Relaxed structures: Sr3TiMoO7

Biaxial strain was applied to Sr3TiMoO7 in the (100) plane. Positive strain is tensile. The atoms and the rest of the lattice relaxed, so that the only stress is the imposed one.

Sr3TiMoO7 (I4mm), unstable to distortion according to a learned potential, relaxed in PBE (Quantum ESPRESSO):
{"group": "I4mm", "cell": {"a": 3.939, "c": 20.771}, "sites": [["Mo", "2a", 0, 0, 0.9034], ["O", "2a", 0, 0, 0.0016], ["O", "2a", 0, 0, 0.1938], ["O", "2a", 0, 0, 0.8029], ["O", "4b", 0, 0.5, 0.0963], ["O", "4b", 0, 0.5, 0.4034], ["Sr", "2a", 0, 0, 0.3117], ["Sr", "2a", 0, 0, 0.5053], ["Sr", "2a", 0, 0, 0.684], ["Ti", "2a", 0, 0, 0.0979]]}

Sr3TiMoO7 (I4mm), +1% biaxial strain in the (100) plane, relaxed in PBE (Quantum ESPRESSO):
{"group": "Imm2", "cell": {"a": 3.916, "b": 3.977, "c": 20.98}, "sites": [["Mo", "2b", 0, 0.5, 0.9037], ["O", "2a", 0, 0, 0.0962], ["O", "2a", 0, 0, 0.4035], ["O", "2a", 0, 0, 0.5962], ["O", "2a", 0, 0, 0.9035], ["O", "2b", 0, 0.5, 0.0016], ["O", "2b", 0, 0.5, 0.1931], ["O", "2b", 0, 0.5, 0.8034], ["Sr", "2b", 0, 0.5, 0.3116], ["Sr", "2b", 0, 0.5, 0.5056], ["Sr", "2b", 0, 0.5, 0.6839], ["Ti", "2b", 0, 0.5, 0.0977]]}

Sr3TiMoO7 (I4mm), +2% biaxial strain in the (100) plane, relaxed in PBE (Quantum ESPRESSO):
{"group": "Imm2", "cell": {"a": 3.897, "b": 4.017, "c": 21.187}, "sites": [["Mo", "2a", 0, 0, 0.9039], ["O", "2a", 0, 0, 0.0016], ["O", "2a", 0, 0, 0.1925], ["O", "2a", 0, 0, 0.8039], ["O", "2b", 0, 0.5, 0.0961], ["O", "2b", 0, 0.5, 0.4036], ["O", "2b", 0, 0.5, 0.5961], ["O", "2b", 0, 0.5, 0.9037], ["Sr", "2a", 0, 0, 0.3116], ["Sr", "2a", 0, 0, 0.5058], ["Sr", "2a", 0, 0, 0.6837], ["Ti", "2a", 0, 0, 0.0975]]}

Sr3TiMoO7 (I4mm), +3% biaxial strain in the (100) plane, relaxed in PBE (Quantum ESPRESSO):
{"group": "Imm2", "cell": {"a": 3.88, "b": 4.056, "c": 21.395}, "sites": [["Mo", "2a", 0, 0, 0.9042], ["O", "2a", 0, 0, 0.0016], ["O", "2a", 0, 0, 0.1917], ["O", "2a", 0, 0, 0.8046], ["O", "2b", 0, 0.5, 0.0959], ["O", "2b", 0, 0.5, 0.4036], ["O", "2b", 0, 0.5, 0.5959], ["O", "2b", 0, 0.5, 0.904], ["Sr", "2a", 0, 0, 0.3117], ["Sr", "2a", 0, 0, 0.506], ["Sr", "2a", 0, 0, 0.6835], ["Ti", "2a", 0, 0, 0.0973]]}

Sr3TiMoO7 (I4mm), +3% biaxial strain in the (100) plane, other dimensions held, relaxed in PBE (Quantum ESPRESSO):
{"group": "Imm2", "cell": {"a": 3.938, "b": 4.056, "c": 21.395}, "sites": [["Mo", "2a", 0, 0, 0.9042], ["O", "2a", 0, 0, 0.0015], ["O", "2a", 0, 0, 0.1914], ["O", "2a", 0, 0, 0.805], ["O", "2b", 0, 0.5, 0.0958], ["O", "2b", 0, 0.5, 0.4038], ["O", "2b", 0, 0.5, 0.5958], ["O", "2b", 0, 0.5, 0.9039], ["Sr", "2a", 0, 0, 0.3124], ["Sr", "2a", 0, 0, 0.5059], ["Sr", "2a", 0, 0, 0.683], ["Ti", "2a", 0, 0, 0.0973]]}
